Relaxed structures: Sn2Ge5Si

In Sn2Ge5Si, every Ge atom was replaced by C or Pb. Each began in the structure of Sn2Ge5Si, and the atoms and the lattice relaxed within its symmetry.

Sn2Ge5Si (Pmm2), relaxed in r2SCAN (VASP):
{"group": "Pmm2", "cell": {"a": 4.149, "b": 4.156, "c": 11.766}, "sites": [["Ge", "1a", 0, 0, 0.4877], ["Ge", "1b", 0, 0.5, 0.3709], ["Ge", "1c", 0.5, 0, 0.1362], ["Ge", "1d", 0.5, 0.5, 0.2529], ["Ge", "1d", 0.5, 0.5, 0.7587], ["Si", "1b", 0, 0.5, 0.8701], ["Sn", "1a", 0, 0, 0.0006], ["Sn", "1c", 0.5, 0, 0.6229]]}

Sn2Ge5Si (Pmm2), relaxed in PBEsol (VASP):
{"group": "Pmm2", "cell": {"a": 4.144, "b": 4.154, "c": 11.739}, "sites": [["Ge", "1a", 0, 0, 0.4875], ["Ge", "1b", 0, 0.5, 0.3708], ["Ge", "1c", 0.5, 0, 0.1363], ["Ge", "1d", 0.5, 0.5, 0.2528], ["Ge", "1d", 0.5, 0.5, 0.7589], ["Si", "1b", 0, 0.5, 0.8701], ["Sn", "1a", 0, 0, 0.0005], ["Sn", "1c", 0.5, 0, 0.623]]}

Sn2C5Si (Pmm2), unstable to distortion according to a learned potential, relaxed in PBEsol (VASP):
{"group": "Pmm2", "cell": {"a": 2.619, "b": 3.115, "c": 12.303}, "sites": [["C", "1a", 0, 0, 0.5816], ["C", "1b", 0, 0.5, 0.7826], ["C", "1c", 0.5, 0, 0.6368], ["C", "1d", 0.5, 0.5, 0.2433], ["C", "1d", 0.5, 0.5, 0.7265], ["Si", "1c", 0.5, 0, 0.1675], ["Sn", "1a", 0, 0, 0.9207], ["Sn", "1b", 0, 0.5, 0.441]]}

Sn2Pb5Si (Pmm2), unstable to distortion according to a learned potential, relaxed in PBEsol (VASP):
{"group": "Pmm2", "cell": {"a": 4.592, "b": 4.665, "c": 13.64}, "sites": [["Pb", "1a", 0, 0, 0.4856], ["Pb", "1b", 0, 0.5, 0.8948], ["Pb", "1c", 0.5, 0, 0.6246], ["Pb", "1d", 0.5, 0.5, 0.2306], ["Pb", "1d", 0.5, 0.5, 0.758], ["Si", "1c", 0.5, 0, 0.124], ["Sn", "1a", 0, 0, 0.0224], ["Sn", "1b", 0, 0.5, 0.3601]]}
